Relaxed structures: SiMoN2

One point defect at a time was put into SiMoN2: Mo vacancy; Mo interstitial. The perfect cell has 36 atoms. Its lattice was held, and the atoms relaxed.

A neutral Mo vacancy in SiMoN2 (P3m1), 36-atom cell, relaxed in PBE (VASP):
{"group": "R3m", "cell": {"a": 8.685, "c": 17.476}, "sites": [["Mo", "3a", 0, 0, 0.4565], ["Mo", "3a", 0, 0, 0.7843], ["Mo", "18c", 0.0011, 0.3378, 0.7861], ["N", "3a", 0, 0, 0.2524], ["N", "3a", 0, 0, 0.5822], ["N", "3a", 0, 0, 0.9178], ["N", "9b", 0.0935, 0.5468, 0.7153], ["N", "9b", 0.1071, 0.5536, 0.0502], ["N", "9b", 0.109, 0.5545, 0.3796], ["N", "18c", 0.0005, 0.3319, 0.2485], ["Si", "9b", 0.1097, 0.5549, 0.6178], ["Si", "9b", 0.1102, 0.5551, 0.2818], ["Si", "9b", 0.1107, 0.2213, 0.2849]]}

A neutral Mo interstitial in SiMoN2 (P3m1), 36-atom cell, relaxed in PBE (VASP):
37
Lattice="0 5.0142 -5.8253 4.3424 -2.5071 -5.8253 -4.3424 -2.5071 -5.8253" pbc="T T T"
Si 0.005 -1.707 -15.419
Si 1.358 0.951 -14.564
Si -0.476 0.05 -13.489
N -0.049 -1.389 -12.675
N 1.313 0.878 -12.742
N -1.511 0.877 -12.479
Mo -0.072 -3.217 -11.904
Mo 1.467 -0.708 -11.37
Mo -2.944 1.747 -11.42
Mo 2.798 1.693 -11.448
Mo -1.515 -0.835 -11.251
Mo -0.022 1.775 -11.338
N 1.072 -3.966 -10.541
Mo -0.899 -3.666 -9.653
N 1.393 -0.758 -9.163
N -1.447 -0.654 -9.111
N -2.852 1.658 -9.143
N -0.009 1.733 -9.122
N 2.896 1.702 -9.135
Si -2.809 -1.706 -8.729
Si 2.841 -1.642 -8.687
Si -0.081 -1.696 -8.562
Si 1.447 0.898 -8.574
Si 0.05 3.403 -8.564
Si -1.458 0.927 -8.504
N -2.836 -1.703 -7.02
N 2.733 -1.682 -6.979
N 1.439 0.895 -6.857
N -0.085 -1.605 -6.816
N -1.487 0.908 -6.814
N -0.03 3.367 -6.845
Mo -1.549 -0.762 -5.587
Mo 1.37 -0.791 -5.631
Mo -0.02 1.672 -5.607
N 1.36 -0.81 -3.457
N -1.391 -0.807 -3.319
N -0.002 1.627 -3.344
